Relaxed structures: GaBAs2

In GaBAs2, every Ga atom was replaced by Al or In. Each began in the structure of GaBAs2, and the atoms and the lattice relaxed within its symmetry.

GaBAs2 (P3m1), relaxed in PBE (ABINIT):
{"group": "P3m1", "cell": {"a": 3.708, "c": 12.47}, "sites": [["As", "1b", "1/3", "2/3", 0.0016], ["As", "1b", "1/3", "2/3", 0.5034], ["As", "1c", "2/3", "1/3", 0.2235], ["As", "1c", "2/3", "1/3", 0.7805], ["B", "1b", "1/3", "2/3", 0.1711], ["B", "1c", "2/3", "1/3", 0.9485], ["Ga", "1b", "1/3", "2/3", 0.6992], ["Ga", "1c", "2/3", "1/3", 0.4222]]}

AlBAs2 (P3m1), relaxed in PBE (ABINIT):
{"group": "P3m1", "cell": {"a": 3.698, "c": 12.526}, "sites": [["Al", "1b", "1/3", "2/3", 0.6993], ["Al", "1c", "2/3", "1/3", 0.4225], ["As", "1b", "1/3", "2/3", 0.0014], ["As", "1b", "1/3", "2/3", 0.5043], ["As", "1c", "2/3", "1/3", 0.2233], ["As", "1c", "2/3", "1/3", 0.7808], ["B", "1b", "1/3", "2/3", 0.17], ["B", "1c", "2/3", "1/3", 0.9483]]}

InBAs2 (P3m1), unstable to distortion according to a learned potential, relaxed in PBE (ABINIT):
{"group": "P3m1", "cell": {"a": 3.836, "c": 13.242}, "sites": [["As", "1b", "1/3", "2/3", 0.0038], ["As", "1b", "1/3", "2/3", 0.5065], ["As", "1c", "2/3", "1/3", 0.2097], ["As", "1c", "2/3", "1/3", 0.7984], ["B", "1b", "1/3", "2/3", 0.1632], ["B", "1c", "2/3", "1/3", 0.9557], ["In", "1b", "1/3", "2/3", 0.7026], ["In", "1c", "2/3", "1/3", 0.4102]]}

AlBAs2 (P3m1), held on the lattice of GaBAs2, relaxed in PBE (ABINIT):
{"group": "P3m1", "cell": {"a": 3.708, "c": 12.47}, "sites": [["Al", "1b", "1/3", "2/3", 0.6994], ["Al", "1c", "2/3", "1/3", 0.4228], ["As", "1b", "1/3", "2/3", 0.0013], ["As", "1b", "1/3", "2/3", 0.504], ["As", "1c", "2/3", "1/3", 0.2235], ["As", "1c", "2/3", "1/3", 0.7804], ["B", "1b", "1/3", "2/3", 0.1703], ["B", "1c", "2/3", "1/3", 0.9483]]}
